Relaxed structures: Ba2Au3Zn4Sn

One point defect at a time was put into Ba2Au3Zn4Sn: Zn vacancy (site 3 of 3); C interstitial. The perfect cell has 30 atoms. Its lattice was held, and the atoms relaxed.

Ba2Au3Zn4Sn (P-4m2), relaxed in r2SCAN:
{"group": "P-4m2", "cell": {"a": 4.642, "c": 10.784}, "sites": [["Au", "1a", 0, 0, 0], ["Au", "2g", 0, 0.5, 0.6183], ["Ba", "2g", 0, 0.5, 0.2551], ["Sn", "1b", 0.5, 0.5, 0], ["Zn", "1c", 0.5, 0.5, 0.5], ["Zn", "1d", 0, 0, 0.5], ["Zn", "2g", 0, 0.5, 0.8631]]}

Ba2Au3Zn4Sn (started in P-4m2), relaxed in PBEsol (doubtful: it relaxed to a cell whose proportions differ from the given one's by over 8%):
{"group": "C222", "cell": {"a": 6.372, "b": 6.374, "c": 11.017}, "sites": [["Au", "2a", 0, 0, 0], ["Au", "4k", 0.25, 0.25, 0.6226], ["Ba", "4k", 0.25, 0.25, 0.2567], ["Sn", "2b", 0, 0.5, 0], ["Zn", "2c", 0, 0.5, 0.5], ["Zn", "2d", 0, 0, 0.5], ["Zn", "4k", 0.25, 0.25, 0.8603]]}

A neutral Zn vacancy (site 3 of 3) in Ba2Au3Zn4Sn (P-4m2), 30-atom cell, relaxed in r2SCAN:
29
Lattice="4.6421 -4.6421 0 -4.6427 -9.2848 0 0 0 -10.7844" pbc="T T T"
Au 0 -4.642 -10.756
Au 0.003 -13.823 -10.744
Au -0.005 -9.389 -10.744
Zn -2.322 -9.285 -9.295
Zn -2.324 -4.687 -9.342
Zn 2.323 -4.598 -9.342
Ba -0.01 -6.965 -8.125
Ba 0.009 -2.32 -8.125
Ba -0.001 -11.606 -7.867
Au 2.285 -4.668 -6.695
Au -2.286 -4.616 -6.695
Au -2.322 -9.285 -6.638
Zn 0.035 -9.101 -5.403
Zn 2.321 -6.963 -5.389
Zn -2.14 -6.932 -5.419
Zn 0 -4.642 -5.37
Zn 2.14 -2.352 -5.419
Zn -0.036 -0.184 -5.403
Au -0.001 -11.606 -4.511
Au 0.052 -6.9 -3.96
Au -0.052 -2.385 -3.96
Ba -2.322 -9.285 -2.819
Ba 2.252 -9.319 -2.712
Ba 2.39 -4.608 -2.712
Zn -0.117 -7.009 -1.323
Zn 0.117 -2.275 -1.323
Sn -1.974 -11.55 -0.081
Sn -2.669 -7.019 -0.081
Sn 2.321 -6.963 -0.006

A neutral Zn vacancy (site 3 of 3) in Ba2Au3Zn4Sn (P-4m2), 30-atom cell, relaxed in PBEsol (doubtful: it relaxed to a cell whose proportions differ from the given one's by over 8%):
29
Lattice="4.5071 -4.5071 0 -4.5055 -9.0125 0 0 0 -11.0166" pbc="T T T"
Au -4.484 -8.979 -10.971
Au -0.02 -9.047 -10.971
Au 0.001 -4.507 -10.983
Zn -2.253 -4.565 -9.537
Zn 2.254 -4.448 -9.537
Zn -2.252 -9.013 -9.434
Ba 0.001 -6.756 -8.282
Ba 0 -2.257 -8.282
Ba 0.001 -11.266 -8.028
Au -2.211 -4.468 -6.915
Au 2.212 -4.545 -6.915
Au -2.252 -9.013 -6.803
Zn 0.062 -8.8 -5.519
Zn 2.254 -6.76 -5.485
Zn -2.047 -6.701 -5.532
Zn 0.001 -4.507 -5.482
Zn 2.048 -2.312 -5.532
Zn -0.061 -0.213 -5.519
Au 0.001 -11.266 -4.594
Au 0.066 -6.671 -3.982
Au -0.065 -2.342 -3.982
Ba -2.252 -9.013 -2.935
Ba 2.151 -9.066 -2.765
Ba 2.358 -4.455 -2.765
Zn -0.12 -6.774 -1.382
Zn 0.121 -2.239 -1.382
Sn -1.908 -11.194 -0.091
Sn -2.596 -6.832 -0.091
Sn 2.254 -6.76 -0.014

A neutral C interstitial in Ba2Au3Zn4Sn (P-4m2), 30-atom cell, relaxed in r2SCAN:
31
Lattice="4.6421 -4.6421 0 -4.6427 -9.2848 0 0 0 -10.7844" pbc="T T T"
Au -0.052 -9.188 -10.774
Sn -2.198 -6.963 -10.771
Sn 2.244 -7.27 -10.712
Zn 2.226 -4.688 -9.635
Zn -2.216 -9.222 -9.16
Zn 2.07 -9.438 -9.026
Ba -0.097 -11.749 -8.181
Ba 0.054 -2.267 -8.084
Ba -0.03 -6.934 -7.861
C 1.648 -9.95 -7.112
Au 2.362 -4.593 -7.032
Au -2.402 -9.359 -6.551
Au -1.737 -4.061 -6.07
Zn 0.093 -9.487 -5.699
Zn -2.507 -6.849 -5.679
Zn 4.503 -4.596 -5.333
Zn 2.374 -2.453 -5.322
Zn 2.348 -6.427 -5.163
Zn 0.539 -4.606 -5.159
Au -0.093 -7.049 -4.278
Au 0.013 -2.303 -4.088
Au 0.024 -11.592 -4.026
Ba -2.294 -9.249 -2.942
Ba -2.291 -4.648 -2.888
Ba 2.387 -4.628 -2.391
Zn 0.036 -6.988 -1.611
Zn -0.003 -2.392 -1.46
Zn 0.063 -11.516 -1.384
Sn -2.329 -11.382 -0.029
Au -4.491 -9.305 -0.047
Au -0.255 -4.713 -0.01

A neutral C interstitial in Ba2Au3Zn4Sn (P-4m2), 30-atom cell, relaxed in PBEsol (doubtful: it relaxed to a cell whose proportions differ from the given one's by over 8%):
31
Lattice="4.5071 -4.5071 0 -4.5055 -9.0125 0 0 0 -11.0166" pbc="T T T"
Au -0.046 -8.955 -11.01
Sn 2.127 -7.067 -10.951
Sn -2.155 -6.774 -10.995
Au -0.232 -4.608 -11.014
Zn 2.167 -4.551 -9.838
Zn -2.143 -8.95 -9.318
Zn 2.018 -9.165 -9.206
Ba -0.11 -11.415 -8.327
Ba 0.038 -2.212 -8.286
Ba -0.028 -6.732 -8.004
C 1.614 -9.664 -7.301
Au 2.274 -4.48 -7.228
Au -2.346 -9.109 -6.723
Au -1.685 -3.936 -6.206
Zn 0.104 -9.195 -5.819
Zn -2.428 -6.648 -5.803
Zn 4.364 -4.458 -5.462
Zn 2.306 -2.395 -5.446
Zn 2.317 -6.204 -5.251
Zn 0.556 -4.44 -5.252
Au -0.093 -6.857 -4.379
Au 0.043 -11.234 -4.099
Au 0.035 -2.213 -4.074
Ba -2.236 -8.993 -3.005
Ba -2.199 -4.494 -2.98
Ba 2.303 -4.491 -2.443
Zn -0.001 -6.822 -1.708
Zn 0.073 -11.164 -1.49
Zn -0.015 -2.31 -1.446
Sn -2.226 -11.033 -0.02
Au -4.371 -8.984 -0.039
